Relaxed structures: RuN2

In RuN2, every Ru atom was replaced by Fe, Os or Ir. Each began in the structure of RuN2, and the atoms and the lattice relaxed within its symmetry.

RuN2 (Pnnm), relaxed in SCAN+rVV10 (VASP):
{"group": "Pnnm", "cell": {"a": 4.059, "b": 4.878, "c": 2.7}, "sites": [["N", "4g", 0.1228, 0.408, 0], ["Ru", "2a", 0, 0, 0]]}

FeN2 (Pnnm), spin-polarized, relaxed in r2SCAN (VASP) (doubtful):
{"group": "Pnnm", "cell": {"a": 3.762, "b": 4.618, "c": 2.801}, "sites": [["Fe", "2a", 0, 0, 0], ["N", "4g", 0.1377, 0.4105, 0]]}

FeN2 (Pnnm), spin-polarized, relaxed in SCAN+rVV10 (VASP) (doubtful):
{"group": "Pnnm", "cell": {"a": 3.735, "b": 4.592, "c": 2.782}, "sites": [["Fe", "2a", 0, 0, 0], ["N", "4g", 0.1405, 0.4091, 0]]}

OsN2 (Pnnm), relaxed in PBEsol (our DFT code):
{"group": "Pnnm", "cell": {"a": 4.108, "b": 4.9, "c": 2.663}, "sites": [["N", "4g", 0.1272, 0.4035, 0], ["Os", "2a", 0, 0, 0]]}

OsN2 (Pnnm), relaxed in r2SCAN (VASP):
{"group": "Pnnm", "cell": {"a": 4.128, "b": 4.939, "c": 2.688}, "sites": [["N", "4g", 0.126, 0.4045, 0], ["Os", "2a", 0, 0, 0]]}

OsN2 (Pnnm), relaxed in SCAN+rVV10 (VASP):
{"group": "Pnnm", "cell": {"a": 4.121, "b": 4.916, "c": 2.665}, "sites": [["N", "4g", 0.1271, 0.4032, 0], ["Os", "2a", 0, 0, 0]]}

IrN2 (Pnnm), unstable to distortion according to a learned potential, relaxed in PBEsol (our DFT code):
{"group": "Pnnm", "cell": {"a": 4.051, "b": 4.87, "c": 2.739}, "sites": [["Ir", "2a", 0, 0, 0], ["N", "4g", 0.1295, 0.4077, 0]]}

IrN2 (Pnnm), unstable to distortion according to a learned potential, relaxed in SCAN+rVV10 (VASP):
{"group": "Pnnm", "cell": {"a": 4.044, "b": 4.872, "c": 2.745}, "sites": [["Ir", "2a", 0, 0, 0], ["N", "4g", 0.1305, 0.4067, 0]]}

IrN2 (Pnnm), unstable to distortion according to a learned potential, relaxed in HSEsol (our DFT code):
{"group": "Pnnm", "cell": {"a": 4.018, "b": 4.843, "c": 2.71}, "sites": [["Ir", "2a", 0, 0, 0], ["N", "4g", 0.1292, 0.4084, 0]]}

IrN2 (Pnnm), unstable to distortion according to a learned potential, relaxed in HSE06 (our DFT code):
{"group": "Pnnm", "cell": {"a": 4.035, "b": 4.87, "c": 2.732}, "sites": [["Ir", "2a", 0, 0, 0], ["N", "4g", 0.129, 0.4088, 0]]}

IrN2 (Pnnm), unstable to distortion according to a learned potential, relaxed in optB88-vdW (CP2K):
{"group": "Pnnm", "cell": {"a": 4.078, "b": 4.918, "c": 2.787}, "sites": [["Ir", "2a", 0, 0, 0], ["N", "4g", 0.1317, 0.4064, 0]]}

FeN2 (Pnnm), held on the lattice of RuN2, spin-polarized, relaxed in PBEsol (our DFT code):
{"group": "Pnnm", "cell": {"a": 4.061, "b": 4.859, "c": 2.672}, "sites": [["Fe", "2a", 0, 0, 0], ["N", "4g", 0.1265, 0.4174, 0]]}

FeN2 (Pnnm), held on the lattice of RuN2, spin-polarized, relaxed in r2SCAN (VASP) (doubtful):
{"group": "Pnnm", "cell": {"a": 4.07, "b": 4.892, "c": 2.712}, "sites": [["Fe", "2a", 0, 0, 0], ["N", "4g", 0.123, 0.4194, 0]]}

FeN2 (Pnnm), held on the lattice of RuN2, spin-polarized, relaxed in SCAN+rVV10 (VASP) (doubtful):
{"group": "Pnnm", "cell": {"a": 4.059, "b": 4.878, "c": 2.7}, "sites": [["Fe", "2a", 0, 0, 0], ["N", "4g", 0.1242, 0.4193, 0]]}

FeN2 (Pnnm), held on the lattice of RuN2, spin-polarized, relaxed in HSE06 (our DFT code) (doubtful):
{"group": "Pnnm", "cell": {"a": 4.03, "b": 4.868, "c": 2.693}, "sites": [["Fe", "2a", 0, 0, 0], ["N", "4g", 0.1205, 0.4153, 0]]}
